Relaxed structures: Ba2SrSn3O9

In Ba2SrSn3O9, one O atom in 18 (4-fold site) was replaced by N or Cl. All runs used one cell of 30 atoms, in which the atoms and the lattice relaxed.

N substituting for O (4-fold site) in Ba2SrSn3O9 (P-3m1), 1 in 18, spin-polarized, relaxed in r2SCAN (VASP):
{"group": "C2/m", "cell": {"a": 10.108, "b": 5.82, "c": 14.301, "beta": 90.11}, "sites": [["Ba", "4i", 0.1666, 0, 0.6649], ["Ba", "4i", 0.1679, 0, 0.168], ["N", "2a", 0, 0, 0], ["O", "2c", 0, 0, 0.5], ["O", "4e", 0.25, 0.25, 0], ["O", "4f", 0.25, 0.25, 0.5], ["O", "4i", 0.1614, 0.5, 0.1638], ["O", "4i", 0.1643, 0.5, 0.6627], ["O", "8j", 0.0836, 0.2527, 0.3355], ["O", "8j", 0.086, 0.2518, 0.8316], ["Sn", "4i", 0.0008, 0.5, 0.7489], ["Sn", "4i", 0.1668, 0, 0.4175], ["Sn", "4i", 0.1693, 0, 0.9154], ["Sr", "2b", 0, 0.5, 0], ["Sr", "2d", 0, 0.5, 0.5]]}

N substituting for O (4-fold site) in Ba2SrSn3O9 (P-3m1), 1 in 18, spin-polarized, relaxed in LDA (VASP):
{"group": "C2/m", "cell": {"a": 9.959, "b": 5.77, "c": 14.162, "beta": 90.06}, "sites": [["Ba", "4i", 0.1655, 0.5, 0.164], ["Ba", "4i", 0.1665, 0.5, 0.6669], ["N", "2d", 0, 0.5, 0.5], ["O", "2b", 0, 0.5, 0], ["O", "4e", 0.25, 0.25, 0], ["O", "4f", 0.25, 0.25, 0.5], ["O", "4i", 0.1565, 0, 0.659], ["O", "4i", 0.1574, 0, 0.1576], ["O", "8j", 0.0884, 0.2482, 0.8332], ["O", "8j", 0.0904, 0.2473, 0.3297], ["Sn", "4i", 0.0002, 0, 0.2488], ["Sn", "4i", 0.1681, 0.5, 0.9172], ["Sn", "4i", 0.1684, 0.5, 0.415], ["Sr", "2a", 0, 0, 0], ["Sr", "2c", 0, 0, 0.5]]}

Cl substituting for O (4-fold site) in Ba2SrSn3O9 (P-3m1), 1 in 18, relaxed in r2SCAN (VASP):
{"group": "C2/m", "cell": {"a": 10.374, "b": 5.859, "c": 14.594, "beta": 92.06}, "sites": [["Ba", "4i", 0.1592, 0, 0.1808], ["Ba", "4i", 0.1713, 0, 0.6582], ["Cl", "2a", 0, 0, 0], ["O", "2c", 0, 0, 0.5], ["O", "4e", 0.25, 0.25, 0], ["O", "4f", 0.25, 0.25, 0.5], ["O", "4i", 0.1287, 0.5, 0.1568], ["O", "4i", 0.1681, 0.5, 0.6574], ["O", "8j", 0.0808, 0.2527, 0.3343], ["O", "8j", 0.1087, 0.2464, 0.8237], ["Sn", "4i", 0.0151, 0.5, 0.7452], ["Sn", "4i", 0.164, 0, 0.4189], ["Sn", "4i", 0.1991, 0, 0.9046], ["Sr", "2b", 0, 0.5, 0], ["Sr", "2d", 0, 0.5, 0.5]]}

Cl substituting for O (4-fold site) in Ba2SrSn3O9 (P-3m1), 1 in 18, relaxed in LDA (VASP):
{"group": "C2/m", "cell": {"a": 10.241, "b": 5.794, "c": 14.448, "beta": 92.0}, "sites": [["Ba", "4i", 0.1592, 0, 0.1805], ["Ba", "4i", 0.1706, 0, 0.6574], ["Cl", "2a", 0, 0, 0], ["O", "2c", 0, 0, 0.5], ["O", "4e", 0.25, 0.25, 0], ["O", "4f", 0.25, 0.25, 0.5], ["O", "4i", 0.1248, 0.5, 0.1543], ["O", "4i", 0.164, 0.5, 0.6544], ["O", "8j", 0.0843, 0.2524, 0.3328], ["O", "8j", 0.1119, 0.246, 0.8216], ["Sn", "4i", 0.0147, 0.5, 0.7451], ["Sn", "4i", 0.1648, 0, 0.4186], ["Sn", "4i", 0.1998, 0, 0.9042], ["Sr", "2b", 0, 0.5, 0], ["Sr", "2d", 0, 0.5, 0.5]]}
